Relaxed structures from a DFT study of H on P's site in AlP (F-43m)

They can include metastable forms and reference structures, such as a clean host or a free molecule. Learned potentials proposed many of the starting structures, and made any amorphous part.

A periodic cell (Al64HP63), relaxed in r2SCAN:
128
Lattice="-10.9567 0 10.9567 0 10.9567 10.9567 -10.9567 10.9567 0" pbc="T T T"
Al -5.471 2.737 2.732
Al -8.219 5.489 2.743
Al -10.955 8.253 2.727
Al -13.665 10.952 2.717
Al -5.511 8.254 2.754
Al -8.235 10.994 3.024
P -4.088 4.097 4.101
P -6.84 6.845 4.12
P -12.278 12.293 4.088
P -9.602 9.523 4.208
Al -5.457 5.468 5.474
Al -13.706 8.229 5.48
Al -8.194 8.178 5.537
Al -2.728 8.196 5.478
Al -10.968 10.935 5.527
Al -5.429 10.935 5.544
Al -13.663 13.69 5.461
Al -8.195 13.712 5.529
Al -10.948 16.406 5.464
P -6.844 4.108 6.838
P -15.062 12.327 6.841
P -9.599 6.835 6.874
P -4.098 6.835 6.856
P -12.354 9.581 6.886
P -6.83 9.571 6.889
P -9.581 12.322 6.868
P -12.318 15.06 6.853
Al -5.495 2.739 8.221
Al -13.713 5.497 8.217
Al -8.214 5.464 8.218
Al -16.452 8.235 8.226
Al -10.966 8.212 8.242
Al -5.457 8.196 8.25
Al -13.723 10.96 8.243
Al -8.211 10.951 8.24
Al -10.954 13.693 8.232
Al -5.471 13.706 8.244
Al -13.69 16.43 8.233
Al -8.221 16.464 8.245
P -9.632 4.121 9.545
P -6.85 6.827 9.6
P -12.351 6.853 9.607
P -15.11 9.608 9.62
P -9.589 9.584 9.602
P -4.088 9.589 9.602
P -17.859 12.326 9.585
P -12.332 12.326 9.598
P -6.845 12.331 9.603
P -15.074 15.055 9.593
P -9.586 15.073 9.598
P -12.315 17.814 9.593
Al -10.792 0.291 10.936
Al -8.497 2.575 10.917
Al -13.68 2.758 10.959
Al -16.445 5.507 10.97
Al -10.974 5.465 10.958
Al -13.723 8.228 10.97
Al -8.219 8.206 10.964
Al -19.203 8.281 10.983
Al -16.492 10.985 10.984
Al -10.962 10.955 10.968
Al -5.469 10.957 10.964
Al -13.702 13.693 10.968
Al -8.217 13.702 10.969
Al -16.482 16.374 10.971
Al -10.953 16.444 10.968
Al -13.638 19.218 10.973
P -9.59 6.832 12.324
P -12.335 9.586 12.334
P -6.846 9.585 12.325
P -15.08 12.328 12.335
P -9.591 12.33 12.331
P -4.095 12.331 12.323
P -17.936 14.936 12.278
P -12.333 15.074 12.328
P -6.847 15.076 12.333
P -15.069 17.805 12.304
P -9.587 17.824 12.334
P -12.203 20.67 12.281
P -12.232 4.018 12.356
P -15.072 6.856 12.354
P -17.908 9.696 12.399
Al -21.712 13.493 13.648
Al -13.654 5.438 13.684
Al -10.955 8.208 13.689
Al -13.702 10.958 13.702
Al -8.218 10.954 13.693
H -20.356 12.206 13.703
Al -16.468 13.695 13.686
Al -10.962 13.703 13.695
Al -19.172 16.399 13.678
Al -13.708 16.448 13.69
Al -16.43 19.166 13.687
P -20.515 15.019 15.05
P -15.094 15.079 15.045
P -17.81 17.791 15.042
P -12.338 17.836 15.045
P -15.054 20.549 15.041
P -12.314 6.829 15.06
P -15.058 9.581 15.079
P -9.591 9.584 15.058
P -12.334 12.334 15.063
P -6.846 12.329 15.057
P -9.592 15.077 15.062
P -17.725 12.349 15.18
Al -8.22 8.205 16.418
Al -10.961 10.957 16.425
Al -5.468 10.958 16.417
Al -13.718 13.707 16.416
Al -8.22 13.699 16.424
Al -16.445 16.446 16.438
Al -10.965 16.461 16.415
P -12.324 9.584 17.798
P -15.045 12.343 17.834
P -9.596 12.335 17.786
P -17.795 15.096 17.846
P -12.36 15.104 17.765
P -20.545 17.803 17.8
P -15.083 17.825 17.808
P -17.802 20.54 17.774
Al -8.216 10.949 19.139
Al -10.992 13.729 19.116
Al -10.952 8.236 19.182
Al -13.68 10.955 19.18
P -12.337 12.372 20.504
P -20.551 20.604 20.548
P -15.068 15.093 20.565
P -17.825 17.853 20.579

A periodic cell (Al64HP63, charge -1, atomic moments summing to 0.3 μB), relaxed in r2SCAN:
128
Lattice="-10.9567 0 10.9567 0 10.9567 10.9567 -10.9567 10.9567 0" pbc="T T T"
Al -10.843 10.919 0.103
Al -8.336 10.932 2.634
Al -5.46 2.727 2.733
Al -5.477 8.197 2.742
Al -13.638 10.969 2.728
P -12.152 12.373 3.937
P -4.087 4.099 4.096
P -6.842 6.818 4.114
P -9.583 9.546 4.118
Al -10.945 10.967 5.423
Al -13.614 13.671 5.397
Al -8.223 2.727 5.496
Al -5.469 5.447 5.486
Al -13.694 8.227 5.478
Al -8.215 8.194 5.482
Al -2.741 8.214 5.481
Al -16.423 10.963 5.489
P -4.109 6.834 6.848
P -12.324 9.618 6.826
P -6.849 9.579 6.843
P -9.579 12.327 6.823
P -15.065 12.356 6.848
P -12.314 15.054 6.828
P -6.86 4.1 6.869
P -9.595 6.839 6.86
Al -13.695 5.481 8.219
Al -8.231 5.469 8.245
Al -16.435 8.227 8.22
Al -10.961 8.242 8.203
Al -5.475 8.215 8.215
Al -13.706 10.964 8.209
Al -8.214 10.962 8.202
Al -10.949 13.684 8.201
Al -13.706 16.402 8.208
Al -10.959 19.148 8.213
Al -10.959 2.737 8.266
Al -19.184 10.968 8.273
Al -16.516 13.671 8.298
P -9.596 4.122 9.621
P -12.345 6.889 9.57
P -6.85 6.855 9.59
P -15.09 9.619 9.591
P -9.584 9.6 9.583
P -4.103 9.579 9.589
P -12.33 12.33 9.583
P -6.839 12.326 9.58
P -15.087 15.054 9.6
P -9.586 15.054 9.58
P -12.333 17.772 9.581
P -17.977 12.373 9.761
Al -10.981 5.51 10.934
Al -8.208 19.157 10.95
Al -13.644 2.736 10.955
Al -5.507 5.465 10.971
Al -13.711 8.242 10.953
Al -8.219 8.225 10.96
Al -16.493 10.968 10.971
Al -10.96 10.962 10.954
Al -5.462 10.961 10.955
Al -13.712 13.684 10.964
Al -8.211 13.69 10.951
Al -10.954 16.42 10.959
Al -13.698 19.151 10.954
Al -8.562 2.73 11.293
P -12.286 4.116 12.321
P -15.054 6.84 12.319
P -9.587 6.86 12.327
P -17.803 9.553 12.334
P -12.331 9.601 12.33
P -6.842 9.6 12.325
H -20.549 11.05 12.322
P -15.091 12.328 12.334
P -9.586 12.328 12.327
P -4.082 12.327 12.319
P -17.843 15.074 12.335
P -12.333 15.054 12.328
P -6.839 15.053 12.326
P -15.076 17.794 12.335
P -9.586 17.792 12.327
P -12.333 20.506 12.321
Al -21.564 13.685 13.361
Al -13.666 5.467 13.681
Al -10.954 8.226 13.694
Al -5.462 8.241 13.701
Al -13.712 10.962 13.698
Al -8.213 10.962 13.701
Al -16.484 13.693 13.7
Al -10.962 13.69 13.702
Al -13.707 16.42 13.704
Al -8.219 16.419 13.695
Al -19.148 16.468 13.721
Al -10.965 19.157 13.704
P -17.855 12.28 15.016
P -20.532 15.079 15.032
P -12.323 6.854 15.064
P -15.07 9.579 15.064
P -9.589 9.6 15.071
P -12.334 12.326 15.074
P -6.842 12.329 15.071
P -15.082 15.052 15.067
P -9.587 15.053 15.074
P -17.783 17.845 15.086
P -12.337 17.789 15.077
P -15.04 20.574 15.062
Al -10.943 5.467 16.408
Al -16.458 10.962 16.412
Al -19.169 13.694 16.389
Al -13.708 13.691 16.448
Al -16.433 16.437 16.438
Al -10.962 16.421 16.447
Al -8.212 8.241 16.45
Al -10.959 10.962 16.451
P -12.324 9.579 17.81
P -15.064 12.302 17.807
P -9.594 12.326 17.831
P -17.801 15.052 17.791
P -12.328 15.053 17.821
P -20.534 17.794 17.793
P -15.064 17.813 17.806
P -17.806 20.574 17.828
Al -13.67 10.961 19.2
Al -16.421 13.691 19.163
Al -19.166 16.421 19.164
P -15.047 15.051 20.544
P -17.792 17.788 20.534
P -20.546 20.501 20.532
P -12.271 12.278 20.597
Al -16.422 16.421 21.908

A periodic cell (Al64HP63, charge +1, atomic moments summing to 0.3 μB), relaxed in r2SCAN:
128
Lattice="-10.9567 0 10.9567 0 10.9567 10.9567 -10.9567 10.9567 0" pbc="T T T"
Al -2.727 2.736 0.02
Al -5.481 5.49 0.018
Al -8.237 8.247 0.028
Al -8.223 5.482 2.741
Al -5.521 8.259 2.74
Al -8.296 11.044 2.915
Al -10.852 13.59 2.854
P -4.096 4.1 4.099
P -6.851 6.856 4.106
P -12.318 12.28 4.129
P -9.623 9.572 4.156
Al -5.468 5.48 5.462
Al -13.705 8.219 5.491
Al -8.208 8.211 5.496
Al -2.745 8.203 5.464
Al -10.974 10.932 5.544
Al -5.469 10.946 5.501
Al -13.687 13.698 5.477
Al -8.194 13.713 5.546
Al -10.96 16.426 5.482
P -6.846 4.113 6.83
P -4.109 6.843 6.844
P -9.601 6.857 6.847
P -15.057 12.317 6.841
P -12.351 9.571 6.894
P -6.847 9.585 6.863
P -9.587 12.325 6.871
P -12.323 15.06 6.853
Al -5.465 2.751 8.188
Al -13.703 5.481 8.23
Al -8.208 5.495 8.187
Al -2.741 5.476 8.216
Al -16.446 8.225 8.233
Al -10.964 8.205 8.248
Al -5.474 8.208 8.222
Al -0.015 8.207 8.194
Al -2.755 10.945 8.193
Al -13.715 10.955 8.25
Al -8.216 10.953 8.238
Al -10.958 13.695 8.237
Al -5.467 13.699 8.248
Al -8.221 16.454 8.25
P -9.628 4.135 9.533
P -17.798 12.301 9.547
P -12.336 6.834 9.618
P -6.853 6.841 9.588
P -15.094 9.592 9.623
P -9.592 9.585 9.6
P -4.107 9.588 9.587
P -12.332 12.325 9.599
P -6.848 12.33 9.6
P -15.07 15.061 9.585
P -9.589 15.07 9.6
P -12.326 17.806 9.584
Al -8.154 2.832 10.762
Al -5.487 5.467 10.949
Al -2.73 8.225 10.948
Al -10.959 5.465 10.98
Al -13.71 8.215 10.976
Al -8.218 8.216 10.96
Al -16.458 10.969 10.99
Al -10.961 10.955 10.971
Al -5.481 10.952 10.959
Al -13.698 13.697 10.962
Al -8.22 13.698 10.97
Al -10.962 16.436 10.962
P -9.588 6.843 12.327
P -12.334 9.585 12.336
P -6.848 9.584 12.328
P -15.071 12.332 12.334
P -9.592 12.329 12.333
P -4.108 12.324 12.325
P -17.846 15.023 12.322
P -12.334 15.071 12.329
P -6.849 15.072 12.334
P -15.07 17.806 12.317
P -9.595 17.811 12.33
P -12.289 20.584 12.313
P -12.221 4.001 12.363
P -15.073 6.852 12.354
P -17.919 9.703 12.371
H -20.478 12.303 13.421
Al -13.66 5.44 13.69
Al -8.223 5.479 13.693
Al -10.958 8.215 13.696
Al -5.48 8.214 13.694
Al -13.7 10.957 13.701
Al -8.221 10.954 13.694
Al -2.744 10.953 13.686
Al -16.434 13.691 13.702
Al -10.964 13.699 13.696
Al -5.48 13.693 13.693
Al -13.703 16.441 13.694
Al -10.959 19.177 13.693
P -12.32 6.832 15.058
P -15.075 9.588 15.065
P -9.59 9.583 15.063
P -12.336 12.333 15.065
P -6.849 12.325 15.06
P -17.785 12.361 15.123
P -20.503 15.055 15.092
P -15.081 15.079 15.061
P -9.596 15.074 15.062
P -17.803 17.795 15.059
P -12.34 17.822 15.059
P -15.061 20.541 15.058
Al -8.22 8.209 16.425
Al -10.966 10.953 16.42
Al -5.476 10.956 16.423
Al -13.712 13.701 16.426
Al -8.219 13.701 16.417
Al -16.439 16.44 16.45
Al -10.966 16.448 16.422
P -12.335 9.581 17.787
P -15.073 12.336 17.808
P -9.593 12.331 17.781
P -12.348 15.086 17.785
P -20.541 17.797 17.801
P -15.074 17.812 17.821
P -17.8 20.536 17.787
P -17.791 15.09 17.854
Al -8.225 10.95 19.126
Al -10.976 13.701 19.12
P -12.357 12.357 20.494
P -20.534 20.541 20.51
P -15.055 15.073 20.576
P -17.814 17.834 20.58
Al -11.016 10.938 21.762

A periodic cell (Al64HP63, charge +2), relaxed in r2SCAN:
128
Lattice="-10.9567 0 10.9567 0 10.9567 10.9567 -10.9567 10.9567 0" pbc="T T T"
Al -2.772 2.754 0.017
Al -2.756 0.026 2.743
Al -2.731 5.467 2.746
Al -5.445 8.172 2.757
Al -7.925 10.66 3.037
P -12.254 12.333 4.035
P -4.102 4.097 4.102
P -6.846 6.83 4.113
P -9.619 9.555 4.13
Al -13.664 13.693 5.447
Al -5.477 0.003 5.474
Al -5.467 5.457 5.483
Al -0.006 5.466 5.471
Al -13.695 8.223 5.477
Al -8.202 8.175 5.51
Al -2.739 8.194 5.479
Al -5.451 10.937 5.508
Al -10.961 10.983 5.495
Al -8.236 13.709 5.51
P -12.324 9.595 6.838
P -15.053 12.325 6.836
P -12.319 15.053 6.842
P -6.854 4.099 6.853
P -9.598 6.837 6.857
P -4.109 6.834 6.85
P -6.847 9.58 6.85
P -9.581 12.322 6.857
Al -5.474 2.741 8.214
Al -13.7 5.486 8.214
Al -8.21 5.48 8.212
Al -16.435 8.221 8.217
Al -10.956 8.231 8.216
Al -5.478 8.197 8.217
Al -0.016 8.173 8.186
Al -2.767 10.937 8.191
Al -13.69 10.959 8.216
Al -8.214 10.95 8.228
Al -10.958 13.692 8.223
Al -5.483 13.695 8.222
Al -13.699 16.412 8.209
Al -8.22 16.426 8.219
P -9.637 4.117 9.587
P -6.854 6.839 9.593
P -12.338 6.868 9.574
P -15.07 9.595 9.585
P -9.585 9.585 9.587
P -4.111 9.579 9.586
P -17.844 12.307 9.628
P -12.322 12.32 9.587
P -6.842 12.322 9.583
P -15.071 15.055 9.595
P -9.581 15.054 9.585
P -12.33 17.788 9.586
Al -0.294 10.666 10.668
Al -8.123 2.915 10.861
Al -5.473 5.48 10.949
Al -2.769 8.176 10.942
Al -10.962 16.404 10.947
Al -10.982 5.522 10.962
Al -13.697 8.227 10.959
Al -8.218 8.222 10.958
Al -16.399 10.966 10.968
Al -10.952 10.954 10.958
Al -5.487 10.95 10.955
Al -13.68 13.693 10.951
Al -8.216 13.682 10.957
Al -5.48 16.427 10.959
Al -8.229 19.113 10.968
P -12.315 4.107 12.307
P -15.053 6.834 12.32
P -9.588 6.855 12.326
P -17.787 9.557 12.296
P -12.324 9.586 12.325
P -6.847 9.586 12.324
P -15.044 12.321 12.329
P -9.585 12.32 12.325
P -4.117 12.324 12.32
P -12.325 15.057 12.331
P -6.845 15.055 12.321
P -15.072 17.793 12.338
P -9.585 17.764 12.326
P -17.805 15.073 12.376
P -12.345 20.514 12.359
H -20.735 12.97 12.511
Al -10.875 2.77 13.612
Al -8.223 5.523 13.721
Al -10.959 8.221 13.698
Al -5.476 8.231 13.695
Al -13.681 10.944 13.702
Al -8.218 10.953 13.692
Al -16.389 13.685 13.69
Al -10.952 13.682 13.692
Al -5.483 13.692 13.698
Al -13.69 16.424 13.695
Al -8.207 16.403 13.702
Al -10.942 19.115 13.682
P -12.321 6.84 15.061
P -15.064 9.58 15.069
P -9.586 9.586 15.064
P -12.328 12.324 15.068
P -6.848 12.32 15.062
P -17.785 12.356 15.09
P -20.524 15.064 15.053
P -15.064 15.065 15.072
P -9.592 15.056 15.066
P -17.792 17.825 15.077
P -12.327 17.801 15.067
P -15.056 20.552 15.063
Al -8.219 8.227 16.437
Al -10.963 10.944 16.421
Al -13.693 13.688 16.433
Al -8.21 13.693 16.421
Al -16.432 16.442 16.439
Al -10.955 16.425 16.431
P -12.329 9.579 17.804
P -15.067 12.331 17.807
P -9.59 12.322 17.783
P -17.798 15.069 17.804
P -12.332 15.066 17.803
P -20.537 17.791 17.792
P -15.065 17.814 17.803
P -17.804 20.552 17.81
Al -8.228 10.968 19.139
Al -10.95 13.686 19.128
P -12.351 12.358 20.524
P -15.067 15.07 20.536
P -17.802 17.802 20.54
P -20.512 20.515 20.527

A periodic cell (Al64HP63, charge +2), relaxed in r2SCAN:
128
Lattice="-10.9567 0 10.9567 0 10.9567 10.9567 -10.9567 10.9567 0" pbc="T T T"
Al -2.767 2.76 0.019
Al -5.478 5.475 0.002
Al -5.481 2.74 2.739
Al -2.727 5.47 2.743
Al -2.762 0.027 2.75
Al -5.447 8.184 2.753
Al -7.945 10.688 3.021
P -4.102 4.104 4.101
P -6.845 6.841 4.11
P -9.619 9.565 4.127
P -12.283 12.329 4.068
Al -5.478 0.005 5.472
Al -2.718 2.744 5.457
Al -5.465 5.469 5.478
Al -0.004 5.469 5.466
Al -13.694 8.223 5.478
Al -8.201 8.188 5.505
Al -2.735 8.205 5.475
Al -5.451 10.945 5.504
Al -10.964 10.982 5.501
Al -8.237 13.716 5.506
P -6.851 4.106 6.847
P -9.596 6.846 6.849
P -4.106 6.845 6.847
P -12.324 9.592 6.843
P -6.847 9.589 6.85
P -15.052 12.325 6.837
P -12.317 15.06 6.842
P -9.581 12.329 6.856
Al -5.456 2.751 8.196
Al -13.698 5.487 8.215
Al -8.206 5.496 8.199
Al -2.736 5.468 8.205
Al -16.433 8.22 8.216
Al -10.954 8.229 8.218
Al -5.473 8.21 8.214
Al -0.012 8.185 8.186
Al -2.763 10.946 8.191
Al -13.687 10.96 8.218
Al -8.214 10.958 8.227
Al -10.955 13.697 8.223
Al -5.482 13.699 8.222
Al -8.217 16.431 8.218
P -9.63 4.128 9.572
P -6.849 6.848 9.59
P -12.33 6.862 9.577
P -15.065 9.591 9.584
P -9.583 9.588 9.584
P -4.108 9.589 9.588
P -17.809 12.298 9.591
P -12.32 12.324 9.585
P -6.843 12.328 9.584
P -15.064 15.063 9.59
P -9.579 15.062 9.584
P -12.325 17.798 9.585
Al -0.278 10.693 10.689
Al -8.016 2.978 10.754
Al -5.458 5.496 10.945
Al -2.762 8.189 10.941
Al -13.676 13.697 10.948
Al -10.959 16.413 10.946
Al -10.976 5.517 10.971
Al -13.692 8.224 10.958
Al -8.216 8.228 10.957
Al -16.39 10.967 10.966
Al -10.949 10.957 10.956
Al -5.486 10.958 10.955
Al -8.215 13.69 10.956
Al -8.227 19.122 10.966
P -12.308 4.101 12.316
P -15.053 6.84 12.321
P -9.585 6.86 12.324
P -17.791 9.571 12.294
P -12.321 9.588 12.322
P -6.844 9.588 12.323
P -15.038 12.325 12.326
P -9.582 12.325 12.323
P -4.115 12.328 12.32
P -12.323 15.063 12.328
P -6.844 15.061 12.321
P -15.066 17.805 12.336
P -9.583 17.772 12.324
P -17.791 15.083 12.369
P -12.343 20.525 12.361
H -20.847 12.792 12.621
Al -21.859 13.687 13.639
Al -8.231 5.517 13.716
Al -10.956 8.226 13.697
Al -5.478 8.23 13.695
Al -13.675 10.948 13.7
Al -8.215 10.957 13.689
Al -16.384 13.687 13.687
Al -10.948 13.689 13.689
Al -13.688 16.43 13.692
Al -8.205 16.412 13.7
Al -10.942 19.122 13.682
P -20.534 15.057 15.046
P -12.319 6.847 15.058
P -15.062 9.588 15.065
P -9.582 9.589 15.061
P -12.324 12.331 15.064
P -6.845 12.324 15.059
P -17.784 12.364 15.086
P -15.061 15.071 15.068
P -9.589 15.064 15.064
P -17.794 17.818 15.069
P -12.326 17.806 15.065
P -15.06 20.549 15.066
Al -8.218 8.224 16.431
Al -10.96 10.948 16.416
Al -13.691 13.693 16.43
Al -8.207 13.698 16.415
Al -16.432 16.442 16.437
Al -10.953 16.431 16.429
P -12.325 9.589 17.802
P -15.065 12.338 17.805
P -9.586 12.327 17.777
P -17.798 15.071 17.804
P -12.33 15.071 17.801
P -20.537 17.796 17.793
P -15.064 17.813 17.802
P -17.802 20.548 17.804
Al -8.226 10.967 19.128
Al -10.948 13.688 19.123
P -12.347 12.365 20.524
P -15.066 15.073 20.537
P -17.801 17.807 20.541
P -20.511 20.529 20.53

A periodic cell (Al27HP26, charge +2), relaxed in r2SCAN:
54
Lattice="-8.2175 0 8.2175 0 8.2175 8.2175 -8.2175 8.2175 0" pbc="T T T"
Al -2.739 2.73 0.019
Al -5.494 8.23 2.839
Al -8.131 10.867 2.809
P -4.115 4.105 4.078
P -6.901 6.862 4.091
P -9.576 9.538 4.106
Al -2.717 2.751 5.427
Al -0.022 5.438 5.424
Al -5.471 5.5 5.421
Al -10.962 5.475 5.489
Al -8.238 8.197 5.525
Al -5.472 10.969 5.521
P -6.889 4.131 6.789
P -4.12 6.85 6.821
P -12.311 9.548 6.809
P -6.851 9.582 6.844
P -9.592 12.321 6.831
P -9.605 6.828 6.879
Al -5.199 3.027 7.903
Al -0.318 7.909 7.876
Al -8.223 5.468 8.238
Al -2.745 5.478 8.178
Al -10.954 8.208 8.24
Al -5.486 8.214 8.205
Al -8.218 10.948 8.202
Al -5.485 13.679 8.232
P -9.512 4.023 9.604
P -6.848 6.844 9.568
P -12.391 6.895 9.593
P -9.584 9.585 9.569
P -4.115 9.58 9.57
P -12.314 12.342 9.602
P -6.853 12.315 9.571
P -9.601 15.054 9.604
H -15.134 9.654 10.365
Al -10.946 5.455 10.938
Al -8.22 8.205 10.927
Al -10.929 10.942 10.937
Al -5.48 10.946 10.93
Al -8.21 13.657 10.938
Al -5.492 5.505 10.951
Al -2.773 8.227 10.95
P -9.592 6.843 12.297
P -12.347 9.637 12.309
P -6.854 9.581 12.287
P -15.025 12.312 12.321
P -9.604 12.335 12.315
P -12.322 15.058 12.323
Al -10.997 8.199 13.632
Al -5.498 8.22 13.637
Al -8.216 10.938 13.628
P -9.625 9.612 15.002
P -15.045 15.036 15.022
P -12.311 12.333 15.093

A periodic cell (Al64HP63), relaxed in r2SCAN:
128
Lattice="-10.9567 0 10.9567 0 10.9567 10.9567 -10.9567 10.9567 0" pbc="T T T"
Al -10.841 10.785 0.118
H -9.554 10.949 1.404
Al -5.464 2.731 2.739
Al -8.301 10.723 2.656
Al -13.653 10.986 2.747
Al -5.459 8.175 2.751
P -12.17 12.394 3.952
P -4.09 4.101 4.104
P -6.839 6.815 4.118
P -9.624 9.504 4.143
Al -10.963 10.982 5.433
Al -5.523 10.954 5.435
Al -13.63 13.68 5.415
Al -8.219 2.731 5.493
Al -5.465 5.45 5.493
Al -8.206 8.175 5.499
Al -2.741 8.225 5.49
Al -16.424 10.97 5.491
P -12.335 9.619 6.817
P -6.85 9.583 6.84
P -9.588 12.324 6.827
P -15.067 12.358 6.848
P -12.32 15.059 6.832
P -6.853 4.101 6.867
P -9.597 6.832 6.861
P -4.107 6.844 6.851
Al -8.214 5.48 8.235
Al -10.965 8.246 8.192
Al -5.467 8.226 8.216
Al -13.71 10.968 8.204
Al -8.221 10.958 8.205
Al -10.956 13.687 8.205
Al -13.704 16.411 8.21
Al -8.215 16.401 8.189
Al -10.964 19.148 8.213
Al -10.947 2.731 8.264
Al -19.168 10.985 8.262
Al -16.499 13.68 8.284
P -9.615 4.159 9.599
P -12.361 6.903 9.553
P -6.845 6.868 9.586
P -15.097 9.619 9.579
P -9.592 9.598 9.578
P -4.094 9.59 9.594
P -12.335 12.33 9.579
P -6.842 12.317 9.579
P -15.081 15.059 9.594
P -9.584 15.05 9.579
P -12.33 17.78 9.584
P -17.962 12.394 9.744
Al -10.991 5.548 10.923
Al -13.722 8.247 10.949
Al -10.964 10.963 10.95
Al -5.455 16.401 10.949
Al -8.193 19.093 10.934
Al -13.65 2.731 10.967
Al -5.495 5.48 10.955
Al -8.218 8.235 10.955
Al -16.481 10.982 10.951
Al -5.467 10.961 10.961
Al -13.709 13.687 10.958
Al -8.213 13.682 10.951
Al -10.96 16.407 10.954
Al -13.7 19.148 10.95
Al -8.517 2.816 11.226
P -12.315 4.159 12.298
P -15.053 6.832 12.317
P -9.591 6.873 12.323
P -17.771 9.504 12.289
P -12.336 9.598 12.322
P -6.842 9.599 12.329
P -15.087 12.324 12.326
P -9.588 12.323 12.325
P -4.088 12.328 12.325
P -6.839 15.049 12.322
P -17.832 15.104 12.342
P -12.336 15.05 12.331
P -15.074 17.798 12.334
P -9.585 17.768 12.329
P -12.338 20.486 12.369
Al -10.688 2.817 13.397
Al -13.679 5.48 13.7
Al -8.193 5.54 13.72
Al -10.958 8.235 13.696
Al -5.457 8.246 13.701
Al -13.709 10.958 13.693
Al -8.212 10.965 13.701
Al -16.493 13.678 13.675
Al -10.963 13.682 13.701
Al -13.726 16.4 13.7
Al -8.212 16.404 13.702
Al -10.98 19.093 13.721
P -17.927 12.259 14.944
P -20.529 15.104 15.039
P -12.328 6.867 15.069
P -15.074 9.583 15.064
P -9.585 9.599 15.072
P -12.335 12.317 15.072
P -6.842 12.332 15.072
P -15.103 15.027 15.062
P -9.592 15.049 15.075
P -12.357 17.749 15.09
P -17.782 17.857 15.089
P -15.04 20.577 15.069
Al -10.959 5.48 16.419
Al -10.953 10.961 16.447
Al -19.197 13.679 16.378
Al -13.712 13.68 16.44
Al -16.442 16.429 16.429
Al -13.701 19.173 16.434
Al -8.214 8.246 16.457
Al -10.965 16.401 16.46
P -12.32 9.59 17.82
P -15.068 12.294 17.803
P -9.589 12.328 17.826
P -17.809 15.027 17.768
P -12.336 15.03 17.829
P -20.537 17.799 17.797
P -15.072 17.8 17.799
P -17.803 20.577 17.831
Al -13.65 10.962 19.22
Al -16.43 13.68 19.159
Al -13.701 16.432 19.17
Al -16.438 19.173 19.169
P -15.041 15.03 20.535
P -17.781 17.749 20.514
P -20.503 20.486 20.533
P -12.207 12.272 20.664

A periodic cell (Al27HP26, charge -1, atomic moments summing to 0.3 μB), relaxed in r2SCAN:
54
Lattice="-8.2175 0 8.2175 0 8.2175 8.2175 -8.2175 8.2175 0" pbc="T T T"
Al -5.549 8.243 2.859
P -9.511 9.606 3.997
P -4.116 4.102 4.071
P -6.875 6.788 4.137
Al -2.749 2.715 5.431
Al -8.239 8.214 5.447
Al -5.478 5.436 5.479
Al -2.694 8.196 5.506
P -6.92 4.113 6.792
P -4.107 6.821 6.839
P -9.644 6.879 6.817
P -12.432 9.6 6.833
P -6.853 9.58 6.822
P -9.607 12.307 6.819
Al -10.916 2.751 8.195
Al -8.265 5.486 8.173
Al -11.036 8.238 8.186
Al -5.48 8.204 8.191
Al -16.163 8.435 8.21
Al -8.233 10.942 8.189
Al -10.978 13.652 8.222
Al -5.935 2.536 8.278
P -6.864 6.84 9.548
P -4.1 9.59 9.541
P -12.469 12.204 9.513
P -6.858 12.324 9.547
P -9.507 15.128 9.496
P -9.55 4.098 9.593
P -12.401 6.906 9.604
P -9.622 9.581 9.552
H -14.79 9.554 10.824
Al -16.161 10.886 10.779
Al -5.48 5.449 10.912
Al -10.973 5.484 10.917
Al -8.237 8.207 10.916
Al -2.686 8.217 10.885
Al -11.027 10.936 10.916
Al -5.482 10.95 10.91
Al -8.236 13.708 10.904
P -9.637 12.335 12.244
P -12.304 15.071 12.239
P -9.592 6.836 12.301
P -6.866 9.59 12.269
P -15.042 12.328 12.318
P -12.285 9.563 12.383
Al -5.476 8.193 13.621
Al -8.266 10.968 13.621
Al -10.975 13.7 13.648
Al -8.224 5.46 13.67
Al -13.677 10.958 13.691
P -9.553 9.593 15.048
P -15.057 15.058 14.996
P -12.312 12.343 15.061
Al -13.708 13.718 16.407

A periodic cell (Al27HP26, charge -1, atomic moments summing to 0.3 μB), relaxed in r2SCAN:
54
Lattice="-8.2175 0 8.2175 0 8.2175 8.2175 -8.2175 8.2175 0" pbc="T T T"
Al -2.693 5.421 2.732
Al -5.451 2.712 2.759
Al -8.176 5.481 2.763
Al -10.909 8.219 2.769
P -9.421 9.601 4
P -4.072 4.071 4.124
P -6.785 6.863 4.088
Al -2.779 8.177 5.425
Al -8.188 2.727 5.534
Al -5.477 5.423 5.491
Al -10.919 5.498 5.522
Al -8.169 8.207 5.455
Al -10.906 10.904 5.476
Al -13.678 8.246 5.574
P -4.104 6.812 6.845
P -6.799 4.038 6.946
P -9.538 6.872 6.871
P -6.808 9.584 6.853
P -9.558 12.296 6.85
P -12.37 9.625 6.996
Al -10.934 2.737 8.218
Al -8.187 5.456 8.233
Al -5.45 8.2 8.226
Al -0.191 8.2 8.194
Al -8.183 10.938 8.233
Al -10.961 13.642 8.21
Al -13.678 5.505 8.256
Al -10.936 8.211 8.251
Al -13.846 10.903 8.652
H -7.969 1.2 9.163
P -9.505 4.042 9.591
P -6.809 6.842 9.615
P -12.297 6.853 9.625
P -9.551 9.59 9.623
P -4.078 9.572 9.598
P -6.819 12.314 9.607
P -9.623 14.996 9.606
P -12.272 12.351 9.669
Al -16.035 10.798 10.604
Al -13.739 8.405 10.85
Al -8.187 8.2 10.984
Al -10.9 10.972 11.014
Al -13.642 13.72 11.027
P -9.567 6.815 12.329
P -12.305 9.607 12.329
P -15.04 12.301 12.297
P -6.824 9.577 12.365
P -9.533 12.347 12.383
P -12.293 15.118 12.403
Al -13.663 10.978 13.699
Al -16.4 13.665 13.696
P -9.675 9.571 14.985
P -12.313 12.355 15.092
P -15.094 15.097 15.128
